Relaxed structures: InGaS2

In a sheet of InGaS2, every S atom was replaced by O, Se or Te. Each began in the structure of InGaS2, and the atoms and the in-plane lattice relaxed within its symmetry.

A sheet of InGaS2, relaxed in PBEsol (VASP):
4
Lattice="3.6942 0 0 -1.8471 3.1993 0 0 0 17.9294" pbc="T T F"
S 1.847 1.066 6.502
Ga 0 0 7.537
In 0 0 10.147
S 1.847 1.066 11.42

A sheet of InGaO2, relaxed in PBEsol (VASP):
4
Lattice="3.2255 0 0 -1.6127 2.7933 0 0 0 17.1961" pbc="T T F"
O 1.613 0.931 6.51
Ga 0 0 7.163
In 0 0 9.807
O 1.613 0.931 10.726

A sheet of InGaSe2, held on the lattice of InGaS2, relaxed in PBEsol (VASP):
4
Lattice="3.6943 0 0 -1.8471 3.1993 0 0 0 17.9294" pbc="T T F"
Se 1.847 1.066 6.338
Ga 0 0 7.541
In 0 0 10.139
Se 1.847 1.066 11.59
